Relaxed structures: La2O3

Biaxial strain was applied to La2O3 in the (0001) plane. Positive strain is tensile. The atoms and the rest of the lattice relaxed, so that the only stress is the imposed one.

La2O3 (P-3m1), -1% biaxial strain in the (0001) plane, relaxed in PBEsol (VASP):
{"group": "P-3m1", "cell": {"a": 3.866, "c": 6.114}, "sites": [["La", "2d", "1/3", "2/3", 0.2457], ["O", "1a", 0, 0, 0], ["O", "2d", "1/3", "2/3", 0.6442]]}

La2O3 (P-3m1), -2% biaxial strain in the (0001) plane, relaxed in PBEsol (VASP):
{"group": "P-3m1", "cell": {"a": 3.827, "c": 6.191}, "sites": [["La", "2d", "1/3", "2/3", 0.2459], ["O", "1a", 0, 0, 0], ["O", "2d", "1/3", "2/3", 0.6425]]}

La2O3 (P-3m1), -3% biaxial strain in the (0001) plane, other dimensions held, relaxed in PBEsol (VASP):
{"group": "P-3m1", "cell": {"a": 3.788, "c": 6.036}, "sites": [["La", "2d", "1/3", "2/3", 0.243], ["O", "1a", 0, 0, 0], ["O", "2d", "1/3", "2/3", 0.6431]]}
